Relaxed structures: YSc2N3

In YSc2N3, one Sc atom in 8 was replaced by Ti or Hf. All runs used one cell of 24 atoms, in which the atoms and the lattice relaxed.

Ti substituting for Sc in YSc2N3 (P-3m1), 1 in 8, relaxed in LDA (VASP):
{"group": "P3m1", "cell": {"a": 6.415, "c": 7.873}, "sites": [["N", "1a", 0, 0, 0.1815], ["N", "1b", "1/3", "2/3", 0.818], ["N", "1c", "2/3", "1/3", 0.5009], ["N", "3d", 0.0004, 0.5002, 0.1815], ["N", "3d", 0.1616, 0.3233, 0.5051], ["N", "3d", 0.3228, 0.1614, 0.813], ["Sc", "1b", "1/3", "2/3", 0.3399], ["Sc", "3d", 0.0003, 0.5002, 0.6589], ["Sc", "3d", 0.3323, 0.1661, 0.3416], ["Ti", "1a", 0, 0, 0.6605], ["Y", "1c", "2/3", "1/3", 0.9995], ["Y", "3d", 0.1664, 0.3329, 0.9998]]}

Hf substituting for Sc in YSc2N3 (P-3m1), 1 in 8, relaxed in LDA (VASP):
{"group": "P3m1", "cell": {"a": 6.451, "c": 7.922}, "sites": [["Hf", "1a", 0, 0, 0.6591], ["N", "1a", 0, 0, 0.181], ["N", "1b", "1/3", "2/3", 0.8188], ["N", "1c", "2/3", "1/3", 0.5], ["N", "3d", 0.1644, 0.3287, 0.5025], ["N", "3d", 0.3284, 0.1642, 0.8163], ["N", "3d", 0.5, 0, 0.1815], ["Sc", "1b", "1/3", "2/3", 0.3402], ["Sc", "3d", 0.0003, 0.5002, 0.6593], ["Sc", "3d", 0.3353, 0.1676, 0.3389], ["Y", "1c", "2/3", "1/3", 0.9995], ["Y", "3d", 0.1671, 0.3342, 0.0018]]}
